Computed properties of ZrV2N3 (C2/m)

This crystal was derived from ZrNb2N3 (C2/m; itself made from NbN by substitution) by replacing Nb by V.

We optimised the atoms and lattice with plane-wave PBE in VASP, keeping the symmetry. For comparison we relaxed it with the machine-learned potential MACE-MPA-0.

Computing times, on virtual CPUs of a shared server
Method | k-points | One run
PBE (VASP) | 9×5×9 | 9 min on 8 CPUs
MACE-MPA-0 | n/a | under 1 s on 1 CPU
One run is the wall time to compute the 12-atom cell from scratch, at fixed geometry with those k-points, plus any analysis of its bands, orbitals and charges, which differs between methods.

A machine-learned potential finds that this structure, once disturbed, distorts and gains at least 21 meV per atom. The last PBE run on this cell left a force of 0.24 eV/Å and a stress of 2.2 GPa, so it isn't at rest in the electronic state that this run found. The density of states is a broadened average over interpolated bands, and can be 20% or more from the value at the Fermi level itself. The spins were started parallel, and another order may lie lower. A review of the runs doubts the formation energy and density of states from PBE (VASP), as the run may have ended in a false, metastable or unconverged electronic or spin state.

The crystal is monoclinic (C2/m). Its primitive cell in POSCAR format:
ZrV2N3
1.0
0 3.0473 0
-1.3266 0 5.8989
6.698 -1.5236 0.0937
N Zr V
6 2 4
Direct
0.3346 0.441 0.6692
0.0028 0.2517 0.0056
0.6641 0.0903 0.3281
0.3359 0.9097 0.6719
0.9972 0.7483 0.9944
0.6654 0.559 0.3308
0.8375 0.1824 0.675
0.1625 0.8176 0.325
0.5 0.5 0
0.1504 0.325 0.3009
0.5 0 0
0.8496 0.675 0.6991

At 0 K, MACE-MPA-0 finds it unstable, with imaginary vibration at the zone centre (down to 54i cm⁻¹).

Formation energy (eV/atom): PBE gives −1.197, MACE-MPA-0 gives −1.236
Volume per atom (Å³): PBE gives 10.06, MACE-MPA-0 gives 10.12
Bulk modulus (GPa): MACE-MPA-0 gives 206
Density of states within 0.4 eV of E_F (states/eV per atom): PBE gives 0.67

It has no band gap in PBE, and the states at the Fermi level are mainly V d. In GPAW, PBE gives a density of states within 0.4 eV of E_F of 0.61 states/eV per atom.